Crystal record: Nb2RuAg (P4/mmm)

This crystal was modelled from Nb2RuCu (P4/mmm; itself made from RuAl by substitution) by replacing Cu by Ag.

How was it computed?
VASP relaxed the cell in r2SCAN, with PBE PAW potentials (Nb_sv, Ru_pv, Ag), a 500 eV cutoff, Gaussian smearing of 0.1 eV. A copy was also relaxed with PBEsol (GPAW) and the machine-learned potential MACE-MPA-0.

Computing times, on virtual CPUs of a shared Intel Xeon server
Method | k-points | One run
r2SCAN (VASP) | 13×13×6 | not given
PBEsol (GPAW) | 13×13×6 | 82 s on 2 CPUs
r2SCAN+rVV10 (VASP) | 13×13×6 | not given
MACE-MPA-0 | n/a | under 1 s on 1 CPU
One run is the wall time to compute the 4-atom cell from scratch, at fixed geometry with those k-points, plus any analysis of its bands, orbitals and charges, which differs between methods.

The Fermi velocity is from interpolated bands, which at times puts it 10 to 20% too low. The density of states is a broadened average over interpolated bands, and can be 20% or more from the value at the Fermi level itself.

What does the calculation predict?
Property | r2SCAN | PBEsol | MACE-MPA-0
Formation energy (eV/atom) | 0.033 | 0.022 | 0.008
Volume per atom (Å³) | 16.74 | 16.27 | 17.03
Bulk modulus (GPa) | n/a | n/a | 146
Density of states at E_F (states/eV per atom) | 0.92 | 0.94 | n/a
Mean Fermi velocity (10⁵ m/s) | 4.0 | 4.0 | n/a

It has no band gap in r2SCAN, and the states at the Fermi level are mainly Nb d and Ru d. Local-orbital vdW-DF2 in the program SIESTA disagrees on the volume per atom, giving 18.40 Å³.

What is known of its stability?
At 0 K, MACE-MPA-0 finds no imaginary vibration in a supercell of 64 atoms. In r2SCAN it is unstable against its elements.

Where are the atoms?
The crystal is tetragonal (P4/mmm). Its primitive cell in JSON:
{"lattice_angstrom": [[0.0, 2.0519, -2.0519], [0.0, 2.0519, 2.0519], [7.9524, 0.0, 0.0]], "species": ["Ag", "Nb", "Nb", "Ru"], "fractional": [[0.5, 0.5, 0.5], [0.0, 0.0, 0.776], [0.0, 0.0, 0.224], [0.5, 0.5, 0.0]]}